Magnetic moments of Na2Li3CrF8 (R-3m)

The starting structure is that of Li5CuF8 (R-3m), with Cu replaced by Cr, and the Li on one of its sites replaced by Na.

VASP relaxed the atoms and the lattice in PBE+U, with PBE PAW potentials (Li_sv, F, Na_pv, Cr_pv), a 520 eV cutoff, Gaussian smearing of 0.05 eV, U = 3.7 eV on Cr d and 5×5×5 k-points along the computed cell's own vectors. r2SCAN was run once at that geometry, with no U, from the same starting spins. Its potential for Cr has the 3p shell in the core. The spins are collinear and spin–orbit coupling is left out, so no moment has an orbital part. An atom's moment is the part within a sphere round it, so the atoms' moments needn't add up to the cell's. In a test, such moments on V to Ni lay typically 0.2 to 0.4 μB from measured ordered moments. In a test, a search of spin orders like the one below ended with antiparallel spins for three in four known antiferromagnets, and with parallel ones for seven in eight ferromagnets.

Computing times, on virtual CPUs of a shared server
Method | k-points | Work | Runs | Total CPU time
PBE+U (VASP) | 5×5×5 | 1 cell of 14 atoms, relaxed | 6 | 3 h
r2SCAN (VASP) | 5×5×5 | 1 cell of 14 atoms, fixed geometry | 1 | 22 min
A total includes any relaxation, mostly from another method's geometry, and further runs for band edges, spin states, other properties or references, whose cells and meshes can differ.

The PBE+U formation energy is against the pure elements, each relaxed by the same method but with no U on Cr. It includes the fitted corrections of Wang et al. (2021) that the Materials Project uses: −0.462 eV for each F and −1.999 eV for each Cr. In a test on known compounds, such values lay typically 0.05 eV per atom from measured enthalpies, and over 0.18 in one case of ten. It doesn't show whether the crystal is stable against other compounds.

Property | Method and value
Net spin moment of the 14-atom cell | PBE+U gives 3.00 μB, r2SCAN gives 3.00 μB
Formation energy | PBE+U gives −3.093 eV/atom
Volume | PBE+U gives 12.39 Å³ per atom

In PBE+U the state given has parallel spins, and a gap at the computed k-points. Its spins started with sizes of 4 μB on Cr. The crystal was first relaxed from a start with parallel spins, and two other patterns of signs were then tried at that geometry. The first state is the one given. The nearest other had antiparallel spins that cancel, and lay within 1 meV per atom of Cr of it, above or below. So small a difference leaves the true order open. The relaxation kept the symmetry of the atoms and their starting spins. Any distortions of under 0.02 Å were then averaged out.

The crystal is trigonal (R-3m). Its 14-atom cell in extended XYZ format, in Å:
14
Lattice="3.0909 1.7845 5.2401 -3.0909 1.7845 5.2401 0 -3.569 5.2401" pbc="T T T"
Li -1.545 -0.892 5.24
Li 1.545 -0.892 5.24
Li 0 1.785 5.24
F 0 1.545 9.053
F 0 0 11.317
F 1.338 -0.772 9.053
F 1.338 0.772 6.667
F -1.338 -0.772 9.053
F -1.338 0.772 6.667
F 0 0 4.403
F 0 -1.545 6.667
Na 0 0 13.47
Na 0 0 2.25
Cr 0 0 7.86

Spin moments in μB, in the same order of atoms:
PBE+U: 0.00 0.00 0.00 0.00 0.00 0.00 0.00 0.00 0.00 0.00 0.00 0.00 0.00 2.91
r2SCAN: 0.00 0.00 0.00 0.01 0.00 0.01 0.01 0.01 0.01 0.00 0.01 0.00 0.00 2.87